Crystal record: Ta2NbMo5 (I4/mmm)

The starting structure is a calculated one from the Alexandria database (agm005964667).

Method
r2SCAN: meta-GGA DFT (our DFT code), gave the structure
HSE06: hybrid DFT (our DFT code), at the r2SCAN geometry
PBEsol: plane-wave DFT (our DFT code), relaxed for itself
SevenNet-l3i5: machine-learned potential, relaxed for itself

Computing times, on virtual CPUs of a shared AMD EPYC server
Method | k-points | One run
r2SCAN (our DFT code) | 8×8×8 | 46 s on 1 CPU
r2SCAN (VASP) | 8×8×8 | not given
PBEsol (our DFT code) | 8×8×8 | 33 s on 1 CPU
r2SCAN+SOC (our DFT code) | 8×8×8 | 56 s on 2 CPUs
HSE06 (our DFT code) | 8×8×8 | 48 s on 8 CPUs
HSE12s (our DFT code) | 8×8×8 | 61 s on 8 CPUs
SevenNet-l3i5 | n/a | under 1 s on 1 CPU
One run is the wall time to compute the 8-atom cell from scratch, at fixed geometry with those k-points, plus any analysis of its bands, orbitals and charges, which differs between methods.

HSE06 tends to make a metal's bands too wide and its moments too large, so a GGA is often nearer to measurement. The density of states is a broadened average over interpolated bands, and can be 20% or more from the value at the Fermi level itself.

Structure
The crystal is tetragonal (I4/mmm). Its primitive cell in fractional coordinates:
a, b, c = 4.526, 4.526, 7.158 Å; α, β, γ = 108.43°, 108.43°, 90°
Nb 0 0 0
Mo 0.5 0.5 0
Mo 0.8767 0.3767 0.7534
Mo 0.1233 0.6233 0.2466
Mo 0.3767 0.8767 0.7534
Mo 0.6233 0.1233 0.2466
Ta 0.7505 0.7505 0.5009
Ta 0.2495 0.2495 0.4991

Properties
Formation energy (eV/atom): r2SCAN gives −0.156, PBEsol gives −0.150, SevenNet-l3i5 gives −0.179
Volume per atom (Å³): r2SCAN gives 16.39, PBEsol gives 16.06, SevenNet-l3i5 gives 16.67
Bulk modulus (GPa): PBEsol gives 252, SevenNet-l3i5 gives 244
Density of states at E_F (states/eV per atom): r2SCAN gives 0.51, HSE06 gives 0.44, PBEsol gives 0.53
Shear modulus (GPa): PBEsol gives 109, SevenNet-l3i5 gives 50
Debye temperature from elasticity (K): PBEsol gives 396, SevenNet-l3i5 gives 274
Highest phonon at Γ (cm⁻¹): PBEsol gives 265, SevenNet-l3i5 gives 200

It has no band gap in r2SCAN. It has none in HSE06 or HSE12s either.

Stability
At 0 K, PBEsol finds no imaginary vibration at the zone centre.